Relaxed structures: AlP

In AlP, a fraction x of the P atoms was replaced by As. Every composition used one cell of 8 atoms with 4 of these sites, and the atoms and the lattice relaxed.

AlP (C2/m), relaxed in PBE (GPAW):
{"group": "C2/m", "cell": {"a": 6.728, "b": 3.886, "c": 6.958, "beta": 108.79}, "sites": [["Al", "4i", 0.0663, 0.5, 0.6982], ["P", "4i", 0.0565, 0, 0.1702]]}

AlP (C2/m), relaxed in PBEsol (VASP):
{"group": "C2/m", "cell": {"a": 6.666, "b": 3.851, "c": 6.917, "beta": 108.72}, "sites": [["Al", "4i", 0.0664, 0.5, 0.6983], ["P", "4i", 0.0562, 0, 0.1695]]}

AlP (C2/m), relaxed in LAK (VASP):
{"group": "C2/m", "cell": {"a": 6.73, "b": 3.884, "c": 6.938, "beta": 108.89}, "sites": [["Al", "4i", 0.0662, 0.5, 0.6995], ["P", "4i", 0.0564, 0, 0.1691]]}

AlP (C2/m), relaxed in LDA (CP2K):
{"group": "C2/m", "cell": {"a": 6.619, "b": 3.823, "c": 6.853, "beta": 108.76}, "sites": [["Al", "4i", 0.0663, 0.5, 0.698], ["P", "4i", 0.0566, 0, 0.1705]]}

Al4AsP3 (Pm), relaxed in PBE (GPAW):
{"group": "Pm", "cell": {"a": 6.807, "b": 3.931, "c": 7.024, "beta": 108.82}, "sites": [["Al", "1a", 0.4444, 0, 0.3041], ["Al", "1a", 0.5676, 0, 0.6982], ["Al", "1b", 0.0653, 0.5, 0.6985], ["Al", "1b", 0.9253, 0.5, 0.307], ["As", "1a", 0.0595, 0, 0.1765], ["P", "1a", 0.9411, 0, 0.8218], ["P", "1b", 0.4426, 0.5, 0.8271], ["P", "1b", 0.5543, 0.5, 0.1667]]}

Al4AsP3 (Pm), relaxed in LDA (CP2K):
{"group": "Pm", "cell": {"a": 6.691, "b": 3.864, "c": 6.914, "beta": 108.8}, "sites": [["Al", "1a", 0.4437, 0, 0.3041], ["Al", "1a", 0.5675, 0, 0.698], ["Al", "1b", 0.0655, 0.5, 0.6982], ["Al", "1b", 0.9256, 0.5, 0.3069], ["As", "1a", 0.0595, 0, 0.1772], ["P", "1a", 0.9412, 0, 0.8216], ["P", "1b", 0.4426, 0.5, 0.8269], ["P", "1b", 0.5544, 0.5, 0.167]]}

Al2AsP (P21/m), relaxed in PBE (GPAW):
{"group": "P2_1/m", "cell": {"a": 6.887, "b": 3.975, "c": 7.093, "beta": 108.86}, "sites": [["Al", "2e", 0.1951, 0.75, 0.3041], ["Al", "2e", 0.3254, 0.75, 0.6933], ["As", "2e", 0.1896, 0.25, 0.8213], ["P", "2e", 0.3072, 0.25, 0.1752]]}

Al2AsP (P21/m), relaxed in LAK (VASP):
{"group": "P2_1/m", "cell": {"a": 6.886, "b": 3.977, "c": 7.075, "beta": 108.85}, "sites": [["Al", "2e", 0.1928, 0.75, 0.3032], ["Al", "2e", 0.3267, 0.75, 0.6947], ["As", "2e", 0.1918, 0.25, 0.8234], ["P", "2e", 0.306, 0.25, 0.1752]]}

Al4As3P (Pm), relaxed in PBE (GPAW):
{"group": "Pm", "cell": {"a": 6.963, "b": 4.021, "c": 7.159, "beta": 108.89}, "sites": [["Al", "1a", 0.4351, 0, 0.3093], ["Al", "1a", 0.5563, 0, 0.696], ["Al", "1b", 0.0744, 0.5, 0.6939], ["Al", "1b", 0.9372, 0.5, 0.3093], ["As", "1a", 0.0595, 0, 0.1799], ["As", "1a", 0.9375, 0, 0.8142], ["As", "1b", 0.5583, 0.5, 0.1754], ["P", "1b", 0.4416, 0.5, 0.8219]]}

Al4As3P (Pm), relaxed in LDA (CP2K):
{"group": "Pm", "cell": {"a": 6.833, "b": 3.946, "c": 7.039, "beta": 108.84}, "sites": [["Al", "1a", 0.4348, 0, 0.3092], ["Al", "1a", 0.5569, 0, 0.6959], ["Al", "1b", 0.0741, 0.5, 0.6938], ["Al", "1b", 0.937, 0.5, 0.3091], ["As", "1a", 0.0593, 0, 0.18], ["As", "1a", 0.9375, 0, 0.8137], ["As", "1b", 0.5586, 0.5, 0.1763], ["P", "1b", 0.4418, 0.5, 0.822]]}

AlAs (C2/m), relaxed in PBE (GPAW):
{"group": "C2/m", "cell": {"a": 7.041, "b": 4.068, "c": 7.226, "beta": 108.92}, "sites": [["Al", "4i", 0.064, 0.5, 0.6911], ["As", "4i", 0.0606, 0, 0.1826]]}

AlAs (C2/m), relaxed in PBEsol (VASP):
{"group": "C2/m", "cell": {"a": 6.963, "b": 4.024, "c": 7.168, "beta": 108.86}, "sites": [["Al", "4i", 0.0642, 0.5, 0.6915], ["As", "4i", 0.0603, 0, 0.182]]}

AlAs (C2/m), relaxed in LDA (CP2K):
{"group": "C2/m", "cell": {"a": 6.902, "b": 3.988, "c": 7.101, "beta": 108.86}, "sites": [["Al", "4i", 0.0641, 0.5, 0.6912], ["As", "4i", 0.0605, 0, 0.1829]]}
